Relaxed structures: NbMo3S2Se6

In NbMo3S2Se6, one Se atom in 18 (site 3 of 3) was replaced by As, Te or I. All runs used one cell of 36 atoms, in which the atoms and the lattice relaxed.

NbMo3S2Se6 (P-6m2), relaxed in rVV10:
{"group": "P-6m2", "cell": {"a": 3.355, "c": 25.861}, "sites": [["Mo", "1f", "2/3", "1/3", 0.5], ["Mo", "2h", "1/3", "2/3", 0.2455], ["Nb", "1e", "2/3", "1/3", 0], ["S", "2i", "2/3", "1/3", 0.1868], ["Se", "2h", "1/3", "2/3", 0.0677], ["Se", "2h", "1/3", "2/3", 0.4348], ["Se", "2i", "2/3", "1/3", 0.3112]]}

NbMo3S2Se6 (P-6m2), relaxed in HSE06+D3(BJ):
{"group": "P-6m2", "cell": {"a": 3.236, "c": 24.66}, "sites": [["Mo", "1f", "2/3", "1/3", 0.5], ["Mo", "2h", "1/3", "2/3", 0.2461], ["Nb", "1e", "2/3", "1/3", 0], ["S", "2i", "2/3", "1/3", 0.1853], ["Se", "2h", "1/3", "2/3", 0.0697], ["Se", "2h", "1/3", "2/3", 0.4329], ["Se", "2i", "2/3", "1/3", 0.3135]]}

As substituting for Se (site 3 of 3) in NbMo3S2Se6 (P-6m2), 1 in 18, relaxed in r2SCAN+D3(BJ):
{"group": "P31m", "cell": {"a": 5.733, "c": 25.359}, "sites": [["As", "1a", 0, 0, 0.5671], ["Mo", "1a", 0, 0, 0.2466], ["Mo", "1a", 0, 0, 0.7522], ["Mo", "2b", "1/3", "2/3", 0.2466], ["Mo", "2b", "1/3", "2/3", 0.752], ["Mo", "3c", 0, 0.6675, 0.5022], ["Nb", "3c", 0, 0.6667, 0.9993], ["S", "3c", 0, 0.6663, 0.8109], ["S", "3c", 0, 0.6667, 0.1878], ["Se", "1a", 0, 0, 0.067], ["Se", "1a", 0, 0, 0.4372], ["Se", "1a", 0, 0, 0.9317], ["Se", "2b", "1/3", "2/3", 0.067], ["Se", "2b", "1/3", "2/3", 0.4369], ["Se", "2b", "1/3", "2/3", 0.5667], ["Se", "2b", "1/3", "2/3", 0.9317], ["Se", "3c", 0, 0.6667, 0.3123], ["Se", "3c", 0, 0.6679, 0.6864]]}

As substituting for Se (site 3 of 3) in NbMo3S2Se6 (P-6m2), 1 in 18, relaxed in rVV10:
{"group": "P31m", "cell": {"a": 5.82, "c": 25.637}, "sites": [["As", "1a", 0, 0, 0.5676], ["Mo", "1a", 0, 0, 0.2461], ["Mo", "1a", 0, 0, 0.7531], ["Mo", "2b", "1/3", "2/3", 0.2461], ["Mo", "2b", "1/3", "2/3", 0.7529], ["Mo", "3c", 0, 0.6678, 0.5016], ["Nb", "3c", 0, 0.6667, 0.9994], ["S", "3c", 0, 0.6664, 0.8119], ["S", "3c", 0, "2/3", 0.1872], ["Se", "1a", 0, 0, 0.0677], ["Se", "1a", 0, 0, 0.4361], ["Se", "1a", 0, 0, 0.9313], ["Se", "2b", "1/3", "2/3", 0.0677], ["Se", "2b", "1/3", "2/3", 0.4357], ["Se", "2b", "1/3", "2/3", 0.5668], ["Se", "2b", "1/3", "2/3", 0.9313], ["Se", "3c", 0, 0.6667, 0.3125], ["Se", "3c", 0, 0.6678, 0.6866]]}

As substituting for Se (site 3 of 3) in NbMo3S2Se6 (P-6m2), 1 in 18, relaxed in HSE06+D3(BJ):
{"group": "P31m", "cell": {"a": 5.612, "c": 24.395}, "sites": [["As", "1a", 0, 0, 0.5699], ["Mo", "1a", 0, 0, 0.2471], ["Mo", "1a", 0, 0, 0.7517], ["Mo", "2b", "1/3", "2/3", 0.2471], ["Mo", "2b", "1/3", "2/3", 0.7513], ["Mo", "3c", 0, 0.6668, 0.5024], ["Nb", "3c", 0, 0.6667, 0.9993], ["S", "3c", 0, 0.666, 0.8126], ["S", "3c", 0, 0.6666, 0.186], ["Se", "1a", 0, 0, 0.0697], ["Se", "1a", 0, 0, 0.4351], ["Se", "1a", 0, 0, 0.9288], ["Se", "2b", "1/3", "2/3", 0.0697], ["Se", "2b", "1/3", "2/3", 0.4345], ["Se", "2b", "1/3", "2/3", 0.5694], ["Se", "2b", "1/3", "2/3", 0.9288], ["Se", "3c", 0, 0.6667, 0.3154], ["Se", "3c", 0, 0.6688, 0.6832]]}

Te substituting for Se (site 3 of 3) in NbMo3S2Se6 (P-6m2), 1 in 18, relaxed in r2SCAN+D3(BJ):
{"group": "P31m", "cell": {"a": 5.739, "c": 25.774}, "sites": [["Mo", "1a", 0, 0, 0.2445], ["Mo", "1a", 0, 0, 0.7565], ["Mo", "2b", "1/3", "2/3", 0.2445], ["Mo", "2b", "1/3", "2/3", 0.7569], ["Mo", "3c", 0, 0.6615, 0.4969], ["Nb", "3c", 0, 0.6667, 0.0007], ["S", "3c", 0, 0.6666, 0.1865], ["S", "3c", 0, 0.6671, 0.8148], ["Se", "1a", 0, 0, 0.0672], ["Se", "1a", 0, 0, 0.4344], ["Se", "1a", 0, 0, 0.9342], ["Se", "2b", "1/3", "2/3", 0.0672], ["Se", "2b", "1/3", "2/3", 0.4324], ["Se", "2b", "1/3", "2/3", 0.5614], ["Se", "2b", "1/3", "2/3", 0.9342], ["Se", "3c", 0, 0.6654, 0.6922], ["Se", "3c", 0, 0.6668, 0.3091], ["Te", "1a", 0, 0, 0.5696]]}

Te substituting for Se (site 3 of 3) in NbMo3S2Se6 (P-6m2), 1 in 18, relaxed in rVV10:
{"group": "P31m", "cell": {"a": 5.827, "c": 25.992}, "sites": [["Mo", "1a", 0, 0, 0.2443], ["Mo", "1a", 0, 0, 0.7566], ["Mo", "2b", "1/3", "2/3", 0.2444], ["Mo", "2b", "1/3", "2/3", 0.7571], ["Mo", "3c", 0, 0.6615, 0.4969], ["Nb", "3c", 0, 0.6667, 0.0007], ["S", "3c", 0, 0.6666, 0.1861], ["S", "3c", 0, 0.6671, 0.8152], ["Se", "1a", 0, 0, 0.0679], ["Se", "1a", 0, 0, 0.4336], ["Se", "1a", 0, 0, 0.9335], ["Se", "2b", "1/3", "2/3", 0.0679], ["Se", "2b", "1/3", "2/3", 0.4316], ["Se", "2b", "1/3", "2/3", 0.562], ["Se", "2b", "1/3", "2/3", 0.9335], ["Se", "3c", 0, 0.6652, 0.6916], ["Se", "3c", 0, 0.6669, 0.3097], ["Te", "1a", 0, 0, 0.5703]]}

Te substituting for Se (site 3 of 3) in NbMo3S2Se6 (P-6m2), 1 in 18, relaxed in HSE06+D3(BJ):
{"group": "P31m", "cell": {"a": 5.618, "c": 24.78}, "sites": [["Mo", "1a", 0, 0, 0.2451], ["Mo", "1a", 0, 0, 0.7555], ["Mo", "2b", "1/3", "2/3", 0.2452], ["Mo", "2b", "1/3", "2/3", 0.756], ["Mo", "3c", 0, 0.6613, 0.4973], ["Nb", "3c", 0, 0.6667, 0.0006], ["S", "3c", 0, 0.6666, 0.1848], ["S", "3c", 0, 0.6673, 0.8162], ["Se", "1a", 0, 0, 0.0699], ["Se", "1a", 0, 0, 0.4321], ["Se", "1a", 0, 0, 0.9313], ["Se", "2b", "1/3", "2/3", 0.0699], ["Se", "2b", "1/3", "2/3", 0.4301], ["Se", "2b", "1/3", "2/3", 0.5644], ["Se", "2b", "1/3", "2/3", 0.9313], ["Se", "3c", 0, 0.6647, 0.6888], ["Se", "3c", 0, 0.6669, 0.3122], ["Te", "1a", 0, 0, 0.5723]]}

I substituting for Se (site 3 of 3) in NbMo3S2Se6 (P-6m2), 1 in 18, relaxed in r2SCAN+D3(BJ):
{"group": "P31m", "cell": {"a": 5.735, "c": 25.802}, "sites": [["I", "1a", 0, 0, 0.5717], ["Mo", "1a", 0, 0, 0.2439], ["Mo", "1a", 0, 0, 0.7573], ["Mo", "2b", "1/3", "2/3", 0.244], ["Mo", "2b", "1/3", "2/3", 0.7575], ["Mo", "3c", 0, 0.6502, 0.4963], ["Nb", "3c", 0, 0.6667, 0.0007], ["S", "3c", 0, 0.6665, 0.1859], ["S", "3c", 0, 0.6668, 0.8155], ["Se", "1a", 0, 0, 0.0671], ["Se", "1a", 0, 0, 0.4355], ["Se", "1a", 0, 0, 0.9342], ["Se", "2b", "1/3", "2/3", 0.067], ["Se", "2b", "1/3", "2/3", 0.4307], ["Se", "2b", "1/3", "2/3", 0.5622], ["Se", "2b", "1/3", "2/3", 0.9342], ["Se", "3c", 0, 0.6656, 0.693], ["Se", "3c", 0, 0.6671, 0.3084]]}

I substituting for Se (site 3 of 3) in NbMo3S2Se6 (P-6m2), 1 in 18, relaxed in rVV10:
{"group": "P31m", "cell": {"a": 5.822, "c": 26.046}, "sites": [["I", "1a", 0, 0, 0.5722], ["Mo", "1a", 0, 0, 0.2437], ["Mo", "1a", 0, 0, 0.7575], ["Mo", "2b", "1/3", "2/3", 0.2439], ["Mo", "2b", "1/3", "2/3", 0.7577], ["Mo", "3c", 0, 0.649, 0.4962], ["Nb", "3c", 0, 0.6667, 0.0007], ["S", "3c", 0, 0.6664, 0.1856], ["S", "3c", 0, 0.6667, 0.8159], ["Se", "1a", 0, 0, 0.0677], ["Se", "1a", 0, 0, 0.435], ["Se", "1a", 0, 0, 0.9336], ["Se", "2b", "1/3", "2/3", 0.0677], ["Se", "2b", "1/3", "2/3", 0.4298], ["Se", "2b", "1/3", "2/3", 0.5628], ["Se", "2b", "1/3", "2/3", 0.9336], ["Se", "3c", 0, 0.6655, 0.6924], ["Se", "3c", 0, 0.6672, 0.309]]}

I substituting for Se (site 3 of 3) in NbMo3S2Se6 (P-6m2), 1 in 18, relaxed in HSE06+D3(BJ):
{"group": "P31m", "cell": {"a": 5.615, "c": 24.795}, "sites": [["I", "1a", 0, 0, 0.5731], ["Mo", "1a", 0, 0, 0.2445], ["Mo", "1a", 0, 0, 0.7563], ["Mo", "2b", "1/3", "2/3", 0.2446], ["Mo", "2b", "1/3", "2/3", 0.7567], ["Mo", "3c", 0, 0.6499, 0.4969], ["Nb", "3c", 0, 0.6667, 0.0005], ["S", "3c", 0, 0.6664, 0.1841], ["S", "3c", 0, 0.6669, 0.8171], ["Se", "1a", 0, 0, 0.0697], ["Se", "1a", 0, 0, 0.4331], ["Se", "1a", 0, 0, 0.9313], ["Se", "2b", "1/3", "2/3", 0.0697], ["Se", "2b", "1/3", "2/3", 0.4285], ["Se", "2b", "1/3", "2/3", 0.5656], ["Se", "2b", "1/3", "2/3", 0.9313], ["Se", "3c", 0, 0.665, 0.6896], ["Se", "3c", 0, 0.6673, 0.3116]]}
